Relaxed structures: Hf2TaAu

Films of Hf2TaAu with (110) faces were cut to different thicknesses. Each has the bulk's composition, and bare surfaces. The in-plane lattice was held at the bulk's, and all atoms relaxed.

Hf2TaAu (P4/mmm), relaxed in r2SCAN:
{"group": "P4/mmm", "cell": {"a": 3.299, "c": 7.228}, "sites": [["Au", "1d", 0.5, 0.5, 0.5], ["Hf", "2g", 0, 0, 0.2477], ["Ta", "1c", 0.5, 0.5, 0]]}

The (110) surface of Hf2TaAu (P4/mmm), 4.7 Å film, relaxed in r2SCAN:
8
Lattice="7.2698 0 0 0 4.6531 0 0 0 15.3669" pbc="T T F"
Hf 1.894 2.327 6.466
Hf 5.376 2.327 6.466
Au 3.635 0 6.685
Ta 0 0 6.951
Ta 0 2.327 8.416
Au 3.635 2.327 8.682
Hf 1.894 0 8.901
Hf 5.376 0 8.901

The (110) surface of Hf2TaAu (P4/mmm), 4.7 Å film, relaxed in PBEsol:
8
Lattice="6.8067 0 0 0 4.7332 0 0 0 15.3669" pbc="T T F"
Hf 1.677 2.367 6.418
Hf 5.129 2.367 6.418
Au 3.403 0 6.72
Ta 0 0 6.817
Ta 0 2.367 8.55
Au 3.403 2.367 8.647
Hf 1.677 0 8.949
Hf 5.129 0 8.949

The (110) surface of Hf2TaAu (P4/mmm), 7.1 Å film, relaxed in r2SCAN:
12
Lattice="7.2698 0 0 0 4.6531 0 0 0 17.7338" pbc="T T F"
Hf 1.701 2.327 6.48
Hf 5.569 2.327 6.48
Au 3.635 0 6.555
Ta 0 0 7.03
Hf 2.061 0 8.867
Hf 5.208 0 8.867
Ta 0 2.327 8.867
Au 3.635 2.327 8.867
Ta 0 0 10.704
Au 3.635 0 11.179
Hf 1.701 2.327 11.254
Hf 5.569 2.327 11.254

The (110) surface of Hf2TaAu (P4/mmm), 7.1 Å film, relaxed in PBEsol:
12
Lattice="6.8067 0 0 0 4.7332 0 0 0 17.7338" pbc="T T F"
Hf 1.626 2.367 6.507
Hf 5.181 2.367 6.507
Au 3.403 0 6.596
Ta 0 0 6.655
Hf 1.695 0 8.867
Hf 5.111 0 8.867
Ta 0 2.367 8.867
Au 3.403 2.367 8.867
Ta 0 0 11.078
Au 3.403 0 11.138
Hf 1.626 2.367 11.226
Hf 5.181 2.367 11.226

The (110) surface of Hf2TaAu (P4/mmm), 9.5 Å film, relaxed in r2SCAN:
16
Lattice="7.2698 0 0 0 4.6531 0 0 0 20.1007" pbc="T T F"
Hf 1.673 2.327 6.488
Hf 5.597 2.327 6.488
Au 3.635 0 6.636
Ta 0 0 7.055
Au 3.635 2.327 8.495
Hf 2 0 8.959
Hf 5.27 0 8.959
Ta 0 2.327 8.956
Ta 0 0 11.145
Hf 2 2.327 11.142
Hf 5.27 2.327 11.142
Au 3.635 0 11.606
Ta 0 2.327 13.046
Au 3.635 2.327 13.465
Hf 1.673 0 13.613
Hf 5.597 0 13.613

The (110) surface of Hf2TaAu (P4/mmm), 9.5 Å film, relaxed in PBEsol:
16
Lattice="6.8067 0 0 0 4.7332 0 0 0 20.1007" pbc="T T F"
Hf 1.617 2.367 6.433
Hf 5.19 2.367 6.433
Au 3.403 0 6.634
Ta 0 0 6.791
Au 3.403 2.367 8.658
Ta 0 2.367 8.771
Hf 1.732 0 8.947
Hf 5.075 0 8.947
Hf 1.732 2.367 11.154
Hf 5.075 2.367 11.154
Ta 0 0 11.33
Au 3.403 0 11.443
Ta 0 2.367 13.31
Au 3.403 2.367 13.466
Hf 1.617 0 13.668
Hf 5.19 0 13.668

The (110) surface of Hf2TaAu (P4/mmm), 11.8 Å film, relaxed in r2SCAN:
20
Lattice="7.2698 0 0 0 4.6531 0 0 0 22.4676" pbc="T T F"
Hf 1.735 2.327 6.538
Hf 5.535 2.327 6.538
Au 3.635 0 6.712
Ta 0 0 6.95
Au 3.635 2.327 8.758
Ta 0 2.327 8.908
Hf 1.883 0 8.956
Hf 5.387 0 8.956
Ta 0 0 11.234
Au 3.635 0 11.234
Hf 1.84 2.327 11.234
Hf 5.429 2.327 11.234
Hf 1.883 0 13.511
Hf 5.387 0 13.511
Ta 0 2.327 13.559
Au 3.635 2.327 13.71
Ta 0 0 15.517
Au 3.635 0 15.756
Hf 1.735 2.327 15.929
Hf 5.535 2.327 15.929

The (110) surface of Hf2TaAu (P4/mmm), 11.8 Å film, relaxed in PBEsol:
20
Lattice="6.8067 0 0 0 4.7332 0 0 0 22.4676" pbc="T T F"
Hf 1.642 2.367 6.455
Hf 5.165 2.367 6.455
Au 3.403 0 6.626
Ta 0 0 6.762
Au 3.403 2.367 8.747
Ta 0 2.367 8.798
Hf 1.693 0 8.911
Hf 5.113 0 8.911
Ta 0 0 11.234
Au 3.403 0 11.234
Hf 1.673 2.367 11.234
Hf 5.133 2.367 11.234
Hf 1.693 0 13.557
Hf 5.113 0 13.557
Ta 0 2.367 13.67
Au 3.403 2.367 13.721
Ta 0 0 15.705
Au 3.403 0 15.842
Hf 1.642 2.367 16.012
Hf 5.165 2.367 16.012
